Relaxed structures: LaTaNbIr2

In LaTaNbIr2, every Ir atom was replaced by Cu, Pt or Au. Each began in the structure of LaTaNbIr2, and the atoms and the lattice relaxed within its symmetry.

LaTaNbIr2 (I-4m2), relaxed in PBEsol (our DFT code):
{"group": "I-4m2", "cell": {"a": 4.448, "c": 10.496}, "sites": [["Ir", "4e", 0, 0, 0.3725], ["La", "2a", 0, 0, 0], ["Nb", "2c", 0, 0.5, 0.25], ["Ta", "2d", 0, 0.5, 0.75]]}

LaTaNbIr2 (I-4m2), relaxed in HSE06 (our DFT code):
{"group": "I-4m2", "cell": {"a": 4.447, "c": 10.654}, "sites": [["Ir", "4e", 0, 0, 0.3717], ["La", "2a", 0, 0, 0], ["Nb", "2c", 0, 0.5, 0.25], ["Ta", "2d", 0, 0.5, 0.75]]}

LaTaNbIr2 (I-4m2), relaxed in optB88-vdW (SIESTA):
{"group": "I-4m2", "cell": {"a": 4.476, "c": 10.669}, "sites": [["Ir", "4e", 0, 0, 0.372], ["La", "2a", 0, 0, 0], ["Nb", "2c", 0, 0.5, 0.25], ["Ta", "2d", 0, 0.5, 0.75]]}

LaTaNbCu2 (I-4m2), unstable to distortion according to a learned potential, relaxed in PBEsol (our DFT code):
{"group": "I-4m2", "cell": {"a": 3.897, "c": 12.487}, "sites": [["Cu", "4e", 0, 0, 0.398], ["La", "2a", 0, 0, 0], ["Nb", "2c", 0, 0.5, 0.25], ["Ta", "2d", 0, 0.5, 0.75]]}

LaTaNbCu2 (I-4m2), unstable to distortion according to a learned potential, relaxed in HSE06 (our DFT code):
{"group": "I-4m2", "cell": {"a": 3.931, "c": 12.803}, "sites": [["Cu", "4e", 0, 0, 0.3964], ["La", "2a", 0, 0, 0], ["Nb", "2c", 0, 0.5, 0.25], ["Ta", "2d", 0, 0.5, 0.75]]}

LaTaNbCu2 (I-4m2), unstable to distortion according to a learned potential, relaxed in optB88-vdW (SIESTA):
{"group": "I-4m2", "cell": {"a": 3.946, "c": 12.621}, "sites": [["Cu", "4e", 0, 0, 0.3982], ["La", "2a", 0, 0, 0], ["Nb", "2c", 0, 0.5, 0.25], ["Ta", "2d", 0, 0.5, 0.75]]}

LaTaNbPt2 (I-4m2), unstable to distortion according to a learned potential, relaxed in PBEsol (our DFT code):
{"group": "I-4m2", "cell": {"a": 4.186, "c": 11.871}, "sites": [["La", "2a", 0, 0, 0], ["Nb", "2c", 0, 0.5, 0.25], ["Pt", "4e", 0, 0, 0.389], ["Ta", "2d", 0, 0.5, 0.75]]}

LaTaNbPt2 (I-4m2), unstable to distortion according to a learned potential, relaxed in HSE06 (our DFT code):
{"group": "I-4m2", "cell": {"a": 4.29, "c": 11.629}, "sites": [["La", "2a", 0, 0, 0], ["Nb", "2c", 0, 0.5, 0.25], ["Pt", "4e", 0, 0, 0.3847], ["Ta", "2d", 0, 0.5, 0.75]]}

LaTaNbAu2 (I-4m2), unstable to distortion according to a learned potential, relaxed in PBEsol (our DFT code):
{"group": "I-4m2", "cell": {"a": 3.928, "c": 13.764}, "sites": [["Au", "4e", 0, 0, 0.3986], ["La", "2a", 0, 0, 0], ["Nb", "2c", 0, 0.5, 0.25], ["Ta", "2d", 0, 0.5, 0.75]]}

LaTaNbAu2 (I-4m2), unstable to distortion according to a learned potential, relaxed in HSE06 (our DFT code):
{"group": "I-4m2", "cell": {"a": 3.952, "c": 13.977}, "sites": [["Au", "4e", 0, 0, 0.3984], ["La", "2a", 0, 0, 0], ["Nb", "2c", 0, 0.5, 0.25], ["Ta", "2d", 0, 0.5, 0.75]]}

LaTaNbAu2 (I-4m2), unstable to distortion according to a learned potential, relaxed in optB88-vdW (SIESTA):
{"group": "I-4m2", "cell": {"a": 3.953, "c": 14.136}, "sites": [["Au", "4e", 0, 0, 0.3987], ["La", "2a", 0, 0, 0], ["Nb", "2c", 0, 0.5, 0.25], ["Ta", "2d", 0, 0.5, 0.75]]}

LaTaNbCu2 (I-4m2), held on the lattice of LaTaNbIr2, relaxed in r2SCAN (our DFT code):
{"group": "I-4m2", "cell": {"a": 4.474, "c": 10.63}, "sites": [["Cu", "4e", 0, 0, 0.3854], ["La", "2a", 0, 0, 0], ["Nb", "2c", 0, 0.5, 0.25], ["Ta", "2d", 0, 0.5, 0.75]]}

LaTaNbCu2 (I-4m2), held on the lattice of LaTaNbIr2, relaxed in PBEsol (our DFT code):
{"group": "I-4m2", "cell": {"a": 4.448, "c": 10.496}, "sites": [["Cu", "4e", 0, 0, 0.3853], ["La", "2a", 0, 0, 0], ["Nb", "2c", 0, 0.5, 0.25], ["Ta", "2d", 0, 0.5, 0.75]]}

LaTaNbCu2 (I-4m2), held on the lattice of LaTaNbIr2, relaxed in HSE06 (our DFT code):
{"group": "I-4m2", "cell": {"a": 4.447, "c": 10.653}, "sites": [["Cu", "4e", 0, 0, 0.3869], ["La", "2a", 0, 0, 0], ["Nb", "2c", 0, 0.5, 0.25], ["Ta", "2d", 0, 0.5, 0.75]]}

LaTaNbCu2 (I-4m2), held on the lattice of LaTaNbIr2, relaxed in optB88-vdW (SIESTA):
{"group": "I-4m2", "cell": {"a": 4.476, "c": 10.667}, "sites": [["Cu", "4e", 0, 0, 0.386], ["La", "2a", 0, 0, 0], ["Nb", "2c", 0, 0.5, 0.25], ["Ta", "2d", 0, 0.5, 0.75]]}
